Relaxed structures: BaCuAs

In BaCuAs, a fraction x of the Cu atoms was replaced by Au. Every composition used one cell of 12 atoms with 4 of these sites, and the atoms and the lattice relaxed.

BaCuAs (Cmcm), relaxed in r2SCAN (VASP):
{"group": "Cmcm", "cell": {"a": 4.341, "b": 7.517, "c": 9.238}, "sites": [["As", "4c", 0, 0.3333, 0.75], ["Ba", "4a", 0, 0, 0], ["Cu", "4c", 0, 0.3334, 0.25]]}

BaCuAs (Cmcm), relaxed in PBEsol (GPAW):
{"group": "Cmcm", "cell": {"a": 4.294, "b": 7.443, "c": 9.179}, "sites": [["As", "4c", 0, 0.3335, 0.75], ["Ba", "4a", 0, 0, 0], ["Cu", "4c", 0, 0.3336, 0.25]]}

Ba4Cu3AuAs4 (Imm2), relaxed in PBEsol (GPAW):
{"group": "Imm2", "cell": {"a": 4.35, "b": 18.327, "c": 7.552}, "sites": [["As", "2a", 0, 0, 0.6499], ["As", "2b", 0, 0.5, 0.6802], ["As", "4d", 0, 0.2501, 0.3336], ["Au", "2b", 0, 0.5, 0.3366], ["Ba", "4d", 0, 0.125, 0.0002], ["Ba", "4d", 0, 0.3725, 0.0006], ["Cu", "2a", 0, 0, 0.3308], ["Cu", "4d", 0, 0.2502, 0.6669]]}

Ba2CuAuAs2 (C2/m), relaxed in PBEsol (GPAW):
{"group": "C2/m", "cell": {"a": 19.804, "b": 4.409, "c": 7.647, "beta": 112.71}, "sites": [["As", "4i", 0.1251, 0.5, 0.3047], ["As", "4i", 0.1253, 0, 0.7759], ["Au", "4i", 0.1246, 0.5, 0.9603], ["Ba", "2a", 0, 0, 0], ["Ba", "2d", 0, 0.5, 0.5], ["Ba", "4i", 0.2475, 0, 0.2468], ["Cu", "4i", 0.1251, 0, 0.4559]]}

Ba4CuAu3As4 (Imm2), relaxed in PBEsol (GPAW):
{"group": "Imm2", "cell": {"a": 4.479, "b": 18.164, "c": 7.76}, "sites": [["As", "2a", 0, 0, 0.3207], ["As", "2b", 0, 0.5, 0.3484], ["As", "4d", 0, 0.2501, 0.6662], ["Au", "2a", 0, 0, 0.6646], ["Au", "4d", 0, 0.2497, 0.3332], ["Ba", "4d", 0, 0.1253, 0.9993], ["Ba", "4d", 0, 0.3771, 0.0003], ["Cu", "2b", 0, 0.5, 0.6683]]}

BaAuAs (Cmcm), relaxed in r2SCAN (VASP):
{"group": "Cmcm", "cell": {"a": 4.572, "b": 7.913, "c": 9.126}, "sites": [["As", "4c", 0, 0.3333, 0.75], ["Au", "4c", 0, 0.3331, 0.25], ["Ba", "4a", 0, 0, 0]]}

BaAuAs (Cmcm), relaxed in PBEsol (GPAW):
{"group": "Cmcm", "cell": {"a": 4.536, "b": 7.854, "c": 9.04}, "sites": [["As", "4c", 0, 0.3333, 0.75], ["Au", "4c", 0, 0.3333, 0.25], ["Ba", "4a", 0, 0, 0]]}
